Relaxed structures: InAlN2

In InAlN2, one N atom in 18 (next to 3 Al and 1 In) was replaced by C, O or Si. All runs used one cell of 36 atoms, in which the atoms and the lattice relaxed.

C substituting for N (next to 3 Al and 1 In) in InAlN2 (P3m1), 1 in 18, relaxed in PBEsol (VASP):
{"group": "R3m", "cell": {"a": 9.926, "c": 16.42}, "sites": [["Al", "9b", 0.2209, 0.4418, 0.6131], ["Al", "9b", 0.2219, 0.1109, 0.6117], ["Al", "9b", 0.2222, 0.4444, 0.9451], ["C", "3a", 0, 0, 0.9126], ["In", "3a", 0, 0, 0.1108], ["In", "3a", 0, 0, 0.4454], ["In", "3a", 0, 0, 0.7825], ["In", "18c", 0.0019, 0.3337, 0.4471], ["N", "3a", 0, 0, 0.2448], ["N", "3a", 0, 0, 0.578], ["N", "9b", 0.2205, 0.4409, 0.728], ["N", "9b", 0.2216, 0.1108, 0.7251], ["N", "9b", 0.2219, 0.4437, 0.0596], ["N", "18c", 0.0027, 0.3338, 0.2459]]}

Si substituting for N (next to 3 Al and 1 In) in InAlN2 (P3m1), 1 in 18, spin-polarized, relaxed in PBEsol (VASP):
{"group": "R3m", "cell": {"a": 10.08, "c": 16.515}, "sites": [["Al", "9b", 0.2039, 0.4078, 0.6189], ["Al", "9b", 0.2206, 0.4412, 0.2767], ["Al", "9b", 0.2211, 0.1105, 0.2797], ["In", "3a", 0, 0, 0.1076], ["In", "3a", 0, 0, 0.4439], ["In", "3a", 0, 0, 0.7612], ["In", "18c", 0.0002, 0.3375, 0.1145], ["N", "3a", 0, 0, 0.2443], ["N", "3a", 0, 0, 0.5787], ["N", "9b", 0.2181, 0.4361, 0.732], ["N", "9b", 0.2185, 0.4369, 0.3888], ["N", "9b", 0.2215, 0.443, 0.0607], ["N", "18c", 0.0076, 0.3344, 0.2463], ["Si", "3a", 0, 0, 0.9089]]}
